Relaxed structures: InGa3As4

In InGa3As4, a fraction x of the Ga atoms was replaced by Al. Every composition used one cell of 16 atoms with 6 of these sites, and the atoms and the lattice relaxed.

In2AlGa5As8 (Cm), relaxed in r2SCAN (VASP):
{"group": "Cm", "cell": {"a": 14.169, "b": 8.165, "c": 8.179, "beta": 125.22}, "sites": [["Al", "2a", 0.4998, 0.5, 0], ["As", "2a", 0.1142, 0, 0.8647], ["As", "2a", 0.1149, 0.5, 0.8648], ["As", "2a", 0.1248, 0, 0.3746], ["As", "2a", 0.125, 0.5, 0.375], ["As", "4b", 0.3798, 0.25, 0.3892], ["As", "4b", 0.3801, 0.2504, 0.8704], ["Ga", "2a", 0.0001, 0, 0.5003], ["Ga", "2a", 0.4998, 0, 0.9995], ["Ga", "2a", 0.4999, 0, 0.5001], ["Ga", "4b", 0.2503, 0.2498, 0.5006], ["In", "4b", 0.2506, 0.2496, 0.0003]]}

In2AlGa5As8 (Cm), relaxed in PBEsol (GPAW):
{"group": "Cm", "cell": {"a": 14.178, "b": 8.178, "c": 8.187, "beta": 125.23}, "sites": [["Al", "2a", 0.4999, 0.5, 0.0005], ["As", "2a", 0.115, 0, 0.8658], ["As", "2a", 0.1159, 0.5, 0.8658], ["As", "2a", 0.1248, 0, 0.3745], ["As", "2a", 0.125, 0.5, 0.375], ["As", "4b", 0.3793, 0.2499, 0.388], ["As", "4b", 0.3798, 0.2506, 0.8708], ["Ga", "2a", 0.4999, 0, 0], ["Ga", "2a", 0.4999, 0, 0.4998], ["Ga", "2a", 0.5, 0.5, 0.4998], ["Ga", "4b", 0.2501, 0.2498, 0.5003], ["In", "4b", 0.2506, 0.2495, 0.0003]]}

In2Al3Ga3As8 (C2), relaxed in PBEsol (GPAW):
{"group": "C2", "cell": {"a": 11.562, "b": 11.578, "c": 8.175, "beta": 134.97}, "sites": [["Al", "2b", 0, 0.5, 0.5], ["Al", "4c", 0.249, 0.7501, 0.9994], ["As", "4c", 0.0003, 0.6249, 0.7497], ["As", "4c", 0.0011, 0.1348, 0.7512], ["As", "4c", 0.2401, 0.3704, 0.7407], ["As", "4c", 0.2412, 0.3702, 0.2404], ["Ga", "2a", 0, 0.5001, 0], ["Ga", "4c", 0.2498, 0.7501, 0.4998], ["In", "2a", 0, 0.9991, 0], ["In", "2b", 0, 0.9996, 0.5]]}

In2Al5GaAs8 (Imm2), relaxed in PBEsol (GPAW):
{"group": "Imm2", "cell": {"a": 8.176, "b": 8.183, "c": 11.552}, "sites": [["Al", "2a", 0, 0, 0.5], ["Al", "8e", 0.2497, 0.2508, 0.7499], ["As", "4c", 0.2494, 0, 0.3748], ["As", "4c", 0.2499, 0.5, 0.3644], ["As", "4d", 0, 0.2401, 0.63], ["As", "4d", 0, 0.2589, 0.1303], ["Ga", "2b", 0, 0.5, 0.0001], ["In", "2a", 0, 0, 0.0004], ["In", "2b", 0, 0.5, 0.5007]]}
